Relaxed structures: YB6

One point defect at a time was put into YB6: B vacancy; Y vacancy; C interstitial. The perfect cell has 28 atoms. Its lattice was held, and the atoms relaxed.

A neutral B vacancy in YB6 (Pm-3m), 28-atom cell, relaxed in PBEsol (VASP):
{"group": "I4mm", "cell": {"a": 8.154, "c": 8.154}, "sites": [["B", "2a", 0, 0, 0.3395], ["B", "2a", 0, 0, 0.6525], ["B", "2a", 0, 0, 0.8616], ["B", "4b", 0, 0.5, 0.1481], ["B", "4b", 0, 0.5, 0.3478], ["B", "8d", 0, 0.1496, 0.0132], ["B", "8d", 0, 0.1499, 0.4963], ["B", "8d", 0, 0.3477, 0.9983], ["B", "8d", 0, 0.35, 0.498], ["Y", "8c", 0.2422, 0.2422, 0.2452]]}

A neutral Y vacancy in YB6 (Pm-3m), 28-atom cell, relaxed in PBEsol (VASP):
{"group": "Im-3m", "cell": {"a": 8.154}, "sites": [["B", "48k", 0.1, 0.249, 0.249], ["Y", "6b", 0, 0, 0.5]]}

A neutral C interstitial in YB6 (Pm-3m), 28-atom cell, relaxed in PBEsol (VASP):
29
Lattice="4.0772 4.0772 4.0772 -4.0772 4.0772 -4.0772 -4.0772 4.0772 4.0772" pbc="T T T"
Y -4.077 4.138 -3.823
B -2.09 3.265 -1.943
B -2.058 4.904 -1.919
B -6.096 6.274 -0.808
B -1.899 6.255 -0.838
Y -0.087 4.133 -0.018
Y -3.916 8.016 0.305
B -6.197 6.219 0.809
B -2.029 6.322 0.77
C -3.488 5.659 1.071
B -2.273 4.949 1.903
B 0.876 2.116 2.048
B -2.076 3.316 1.961
B 0.754 6.046 2.024
B -4.894 6.136 2.002
B -0.875 6.057 2.016
B -4.82 10.149 2.025
B -3.208 10.158 2.037
B -0.76 2.174 2.056
B -1.95 7.406 2.194
B -1.913 9.03 2.168
B -3.37 6.394 2.508
B -1.958 6.018 3.303
B 1.971 6.024 3.264
Y -0.072 7.798 4.016
B -1.96 6.017 4.912
B 2.076 6.058 4.894
B -1.951 7.351 6.021
B -2.01 8.978 6.008
